Orthorhombic HFeSe2 from first principles

HFeSe2 was built from HFeO2 (Cmcm) by replacing O by Se.

We optimised the atoms and lattice with plane-wave PBEsol in VASP, keeping the symmetry. We then ran r2SCAN (VASP) on the result.

Computing times, on virtual CPUs of a shared Intel Xeon server
Method | k-points | One run
PBEsol (VASP) | 10×8×10 | 3 min on 6 CPUs
r2SCAN (VASP) | 10×8×10 | 7.1 min on 6 CPUs
One run is the wall time to compute the 8-atom cell from scratch, at fixed geometry with those k-points, plus any analysis of its bands, orbitals and charges, which differs between methods.

A machine-learned potential finds that this structure, once disturbed, distorts and gains at least 45 meV per atom. The density of states is a broadened average over interpolated bands, and can be 20% or more from the value at the Fermi level itself. Bulk HFeSe2 was computed with parallel spins. At its relaxed geometry under PBEsol, the lower of two antiparallel starts ends within 15 meV per magnetic atom, so the true order is left open.

The crystal is orthorhombic (Cmcm). Its primitive cell in POSCAR format:
HFeSe2
1.0
3.4987 0 0
0 0 4.6288
1.7493 -7.8755 0
H Se Fe
2 4 2
Direct
0 0 0
0 0.5 0
0.7159 0.25 0.5683
0.2841 0.75 0.4317
0.9163 0.25 0.1675
0.0837 0.75 0.8325
0.322 0.25 0.356
0.678 0.75 0.644

Property | Method and value
Formation energy (eV/atom) | PBEsol gives −0.099
Spin moment per atom (μB) | PBEsol gives 0.15, r2SCAN gives 0.34
Volume per atom (Å³) | PBEsol gives 15.94
Density of states at E_F (states/eV per atom) | PBEsol gives 0.72, r2SCAN gives 0.36

It has no band gap in PBEsol, and the states at the Fermi level are mainly Fe d.